Relaxed structures: SrSe

In SrSe, every Sr atom was replaced by Mg, Ca or Ba. Each began in the structure of SrSe, and the atoms and the lattice relaxed within its symmetry.

CaSe (Fm-3m), relaxed in PBE (our DFT code):
{"group": "Fm-3m", "cell": {"a": 5.958}, "sites": [["Ca", "4a", 0, 0, 0], ["Se", "4b", 0, 0, 0.5]]}

BaSe (Fm-3m), held on the lattice of SrSe, relaxed in PBE (our DFT code):
{"group": "Fm-3m", "cell": {"a": 6.295}, "sites": [["Ba", "4a", 0, 0, 0], ["Se", "4b", 0, 0, 0.5]]}

BaSe (Fm-3m), held on the lattice of SrSe, relaxed in LDA (VASP):
{"group": "Fm-3m", "cell": {"a": 6.136}, "sites": [["Ba", "4a", 0, 0, 0], ["Se", "4b", 0, 0, 0.5]]}

BaSe (Fm-3m), held on the lattice of SrSe, relaxed in r2SCAN (our DFT code):
{"group": "Fm-3m", "cell": {"a": 6.274}, "sites": [["Ba", "4a", 0, 0, 0], ["Se", "4b", 0, 0, 0.5]]}
